Relaxed structures: Cs4AsI

One point defect at a time was put into Cs4AsI: As vacancy; Cs vacancy (next to 1 As). The perfect cell has 24 atoms. Its lattice was held, and the atoms relaxed.

Cs4AsI (R-3m), relaxed in SOGGA (VASP):
{"group": "R-3m", "cell": {"a": 6.228, "c": 29.695}, "sites": [["As", "3a", 0, 0, 0], ["Cs", "6c", 0, 0, 0.1137], ["Cs", "6c", 0, 0, 0.3608], ["I", "3b", 0, 0, 0.5]]}

Cs4AsI (R-3m), relaxed in r2SCAN+rVV10 (our DFT code):
{"group": "R-3m", "cell": {"a": 6.294, "c": 29.524}, "sites": [["As", "3a", 0, 0, 0], ["Cs", "6c", 0, 0, 0.1154], ["Cs", "6c", 0, 0, 0.3618], ["I", "3b", 0, 0, 0.5]]}

A neutral As vacancy in Cs4AsI (R-3m), 24-atom cell, relaxed in r2SCAN (our DFT code):
{"group": "R-3m", "cell": {"a": 12.763, "c": 30.102}, "sites": [["As", "9e", 0, 0.5, 0], ["Cs", "6c", 0, 0, 0.119], ["Cs", "6c", 0, 0, 0.3663], ["Cs", "18h", 0.0043, 0.5021, 0.115], ["Cs", "18h", 0.0197, 0.5099, 0.3631], ["I", "3b", 0, 0, 0.5], ["I", "9d", 0, 0.5, 0.5]]}

A neutral As vacancy in Cs4AsI (R-3m), 24-atom cell, relaxed in PBEsol (our DFT code):
{"group": "R-3m", "cell": {"a": 12.487, "c": 29.716}, "sites": [["As", "9e", 0, 0.5, 0], ["Cs", "6c", 0, 0, 0.1176], ["Cs", "6c", 0, 0, 0.3669], ["Cs", "18h", 0.0042, 0.5021, 0.115], ["Cs", "18h", 0.0198, 0.5099, 0.3636], ["I", "3b", 0, 0, 0.5], ["I", "9d", 0, 0.5, 0.5]]}

A neutral As vacancy in Cs4AsI (R-3m), 24-atom cell, relaxed in SOGGA (VASP):
{"group": "R-3m", "cell": {"a": 12.456, "c": 29.695}, "sites": [["As", "9e", 0, 0.5, 0], ["Cs", "6c", 0, 0, 0.1178], ["Cs", "6c", 0, 0, 0.3669], ["Cs", "18h", 0.0048, 0.5024, 0.115], ["Cs", "18h", 0.0199, 0.51, 0.3638], ["I", "3b", 0, 0, 0.5], ["I", "9d", 0, 0.5, 0.5]]}

A neutral As vacancy in Cs4AsI (R-3m), 24-atom cell, relaxed in r2SCAN+rVV10 (our DFT code):
{"group": "R-3m", "cell": {"a": 12.589, "c": 29.524}, "sites": [["As", "9e", 0, 0.5, 0], ["Cs", "6c", 0, 0, 0.1178], ["Cs", "6c", 0, 0, 0.3667], ["Cs", "18h", 0.0043, 0.5021, 0.1165], ["Cs", "18h", 0.0181, 0.5091, 0.3637], ["I", "3b", 0, 0, 0.5], ["I", "9d", 0, 0.5, 0.5]]}

A neutral Cs vacancy (next to 1 As) in Cs4AsI (R-3m), 24-atom cell, relaxed in r2SCAN (our DFT code):
{"group": "R3m", "cell": {"a": 12.763, "c": 30.102}, "sites": [["As", "3a", 0, 0, 0.509], ["As", "9b", 0.1677, 0.3354, 0.8328], ["Cs", "3a", 0, 0, 0.1383], ["Cs", "3a", 0, 0, 0.6215], ["Cs", "3a", 0, 0, 0.8564], ["Cs", "9b", 0.001, 0.5005, 0.3847], ["Cs", "9b", 0.0204, 0.5102, 0.1339], ["Cs", "9b", 0.1671, 0.3342, 0.1968], ["Cs", "9b", 0.1703, 0.3406, 0.9493], ["I", "3a", 0, 0, 0.999], ["I", "9b", 0.1691, 0.3383, 0.3323]]}

A neutral Cs vacancy (next to 1 As) in Cs4AsI (R-3m), 24-atom cell, relaxed in PBEsol (our DFT code):
{"group": "R3m", "cell": {"a": 12.487, "c": 29.716}, "sites": [["As", "3a", 0, 0, 0.5086], ["As", "9b", 0.1677, 0.3353, 0.8329], ["Cs", "3a", 0, 0, 0.1384], ["Cs", "3a", 0, 0, 0.621], ["Cs", "3a", 0, 0, 0.8558], ["Cs", "9b", 0.0013, 0.5007, 0.3851], ["Cs", "9b", 0.0211, 0.5105, 0.1335], ["Cs", "9b", 0.1672, 0.3344, 0.1972], ["Cs", "9b", 0.1697, 0.3394, 0.9491], ["I", "3a", 0, 0, 0.9993], ["I", "9b", 0.169, 0.338, 0.3323]]}

A neutral Cs vacancy (next to 1 As) in Cs4AsI (R-3m), 24-atom cell, relaxed in SOGGA (VASP):
{"group": "R3m", "cell": {"a": 12.456, "c": 29.695}, "sites": [["As", "3a", 0, 0, 0.5084], ["As", "9b", 0.1676, 0.3352, 0.8329], ["Cs", "3a", 0, 0, 0.1385], ["Cs", "3a", 0, 0, 0.6211], ["Cs", "3a", 0, 0, 0.8557], ["Cs", "9b", 0.0013, 0.5006, 0.3851], ["Cs", "9b", 0.0207, 0.5104, 0.1338], ["Cs", "9b", 0.1674, 0.3347, 0.197], ["Cs", "9b", 0.1697, 0.3395, 0.949], ["I", "3a", 0, 0, 0.9993], ["I", "9b", 0.1689, 0.3378, 0.3324]]}

A neutral Cs vacancy (next to 1 As) in Cs4AsI (R-3m), 24-atom cell, relaxed in r2SCAN+rVV10 (our DFT code):
{"group": "R3m", "cell": {"a": 12.589, "c": 29.524}, "sites": [["As", "3a", 0, 0, 0.5094], ["As", "9b", 0.1675, 0.3349, 0.8324], ["Cs", "3a", 0, 0, 0.137], ["Cs", "3a", 0, 0, 0.6236], ["Cs", "3a", 0, 0, 0.8573], ["Cs", "9b", 0.001, 0.5005, 0.3828], ["Cs", "9b", 0.019, 0.5095, 0.1337], ["Cs", "9b", 0.1671, 0.3341, 0.1971], ["Cs", "9b", 0.1702, 0.3405, 0.9506], ["I", "3a", 0, 0, 0.9983], ["I", "9b", 0.1675, 0.335, 0.3327]]}
